Relaxed structures: ThNiSi

Films of ThNiSi with (110) faces were cut to different thicknesses. Each has the bulk's composition, and bare surfaces. The in-plane lattice was held at the bulk's, and all atoms relaxed.

The (110) surface of ThNiSi (I41md), 4.3 Å film, relaxed in r2SCAN:
9
Lattice="7.5501 -0.0059 0 -2.2063 5.3395 0 0 0 15.8599" pbc="T T F"
Th 3.853 0.084 6.518
Si 3.658 3.082 6.554
Ni 1.504 2.473 7.217
Si 0.934 0.386 7.93
Th 6.239 2.578 7.93
Ni 4.218 4.869 7.93
Ni 0.605 4.65 8.642
Si 4.767 0.399 9.306
Th 2.788 2.66 9.342

The (110) surface of ThNiSi (I41md), 4.3 Å film, relaxed in PBEsol:
9
Lattice="7.4889 0 0 -2.1843 5.2863 0 0 0 15.8599" pbc="T T F"
Th 3.825 0.088 6.533
Si 3.632 3.052 6.545
Ni 1.478 2.473 7.194
Si 0.94 0.388 7.93
Th 6.184 2.555 7.93
Ni 4.184 4.823 7.93
Ni 0.608 4.578 8.666
Si 4.727 0.402 9.315
Th 2.771 2.637 9.327

The (110) surface of ThNiSi (I41md), 4.3 Å film, relaxed in r2SCAN+rVV10:
9
Lattice="7.5282 -0.0054 0 -2.1996 5.3233 0 0 0 15.8599" pbc="T T F"
Th 3.838 0.084 6.516
Si 3.648 3.074 6.551
Ni 1.498 2.471 7.214
Si 0.934 0.386 7.93
Th 6.222 2.571 7.93
Ni 4.205 4.854 7.93
Ni 0.605 4.631 8.646
Si 4.754 0.398 9.309
Th 2.778 2.65 9.344

The (110) surface of ThNiSi (I41md), 5.7 Å film, relaxed in r2SCAN:
12
Lattice="7.5501 -0.0059 0 -2.2063 5.3395 0 0 0 17.2899" pbc="T T F"
Si 3.716 3.063 6.557
Th 1.574 5.29 6.709
Ni 1.627 2.33 6.888
Si 0.99 0.371 7.83
Th 6.379 2.642 7.858
Ni 4.178 4.872 7.935
Th 2.603 2.645 9.432
Ni 0.403 4.875 9.355
Si 4.765 0.368 9.46
Ni 5.402 2.327 10.402
Th 5.349 5.287 10.581
Si -0.059 3.066 10.733

The (110) surface of ThNiSi (I41md), 5.7 Å film, relaxed in PBEsol:
12
Lattice="7.4889 0 0 -2.1843 5.2863 0 0 0 17.2899" pbc="T T F"
Si 3.71 3.016 6.568
Th 1.569 5.248 6.731
Ni 1.606 2.329 6.867
Si 0.972 0.374 7.814
Th 6.336 2.616 7.877
Ni 4.135 4.82 7.951
Ni 0.391 4.82 9.338
Th 2.591 2.616 9.413
Si 4.717 0.374 9.476
Ni 5.35 2.329 10.423
Th 5.314 5.248 10.559
Si -0.035 3.016 10.722

The (110) surface of ThNiSi (I41md), 5.7 Å film, relaxed in r2SCAN+rVV10:
12
Lattice="7.5282 -0.0054 0 -2.1996 5.3233 0 0 0 17.2899" pbc="T T F"
Si 3.71 3.053 6.554
Th 1.568 5.274 6.707
Ni 1.62 2.327 6.886
Si 0.985 0.37 7.833
Th 6.363 2.634 7.86
Ni 4.164 4.856 7.938
Th 2.599 2.636 9.43
Ni 0.4 4.859 9.352
Si 4.749 0.368 9.457
Ni 5.384 2.324 10.404
Th 5.332 5.271 10.583
Si -0.054 3.056 10.736

The (110) surface of ThNiSi (I41md), 7.1 Å film, relaxed in r2SCAN:
15
Lattice="7.5501 -0.0059 0 -2.2063 5.3395 0 0 0 18.7198" pbc="T T F"
Si 3.756 3.053 6.509
Th 1.565 5.317 6.706
Ni 1.662 2.23 6.774
Th 6.401 2.604 7.887
Ni 4.18 4.848 7.894
Si 0.961 0.376 7.987
Si 4.833 0.434 9.36
Th 2.622 2.646 9.36
Ni 0.434 4.868 9.36
Si -0.157 3.081 10.732
Th 7.475 0.004 10.833
Ni 5.28 2.187 10.826
Ni 1.649 2.263 11.946
Th 3.759 0.008 12.014
Si 3.712 3.159 12.211

The (110) surface of ThNiSi (I41md), 7.1 Å film, relaxed in PBEsol:
15
Lattice="7.4889 0 0 -2.1843 5.2863 0 0 0 18.7198" pbc="T T F"
Si 3.738 3.008 6.523
Th 1.553 5.255 6.725
Ni 1.631 2.242 6.785
Th 6.348 2.59 7.907
Ni 4.151 4.802 7.902
Si 0.951 0.391 7.995
Si 4.795 0.434 9.36
Th 2.616 2.628 9.36
Ni 0.432 4.82 9.36
Si -0.142 3.038 10.725
Th 7.417 0.003 10.813
Ni 5.238 2.172 10.818
Ni 1.646 2.206 11.935
Th 3.718 0.017 11.995
Si 3.679 3.151 12.196

The (110) surface of ThNiSi (I41md), 7.1 Å film, relaxed in r2SCAN+rVV10:
15
Lattice="7.5282 -0.0054 0 -2.1996 5.3233 0 0 0 18.7198" pbc="T T F"
Si 3.747 3.045 6.505
Th 1.557 5.3 6.707
Ni 1.654 2.226 6.774
Th 6.383 2.598 7.888
Ni 4.168 4.832 7.897
Si 0.958 0.378 7.993
Si 4.818 0.433 9.36
Th 2.622 2.641 9.36
Ni 0.432 4.853 9.36
Si -0.154 3.07 10.727
Th 7.455 0.004 10.832
Ni 5.264 2.182 10.823
Ni 1.643 2.252 11.946
Th 3.744 0.007 12.013
Si 3.704 3.15 12.214
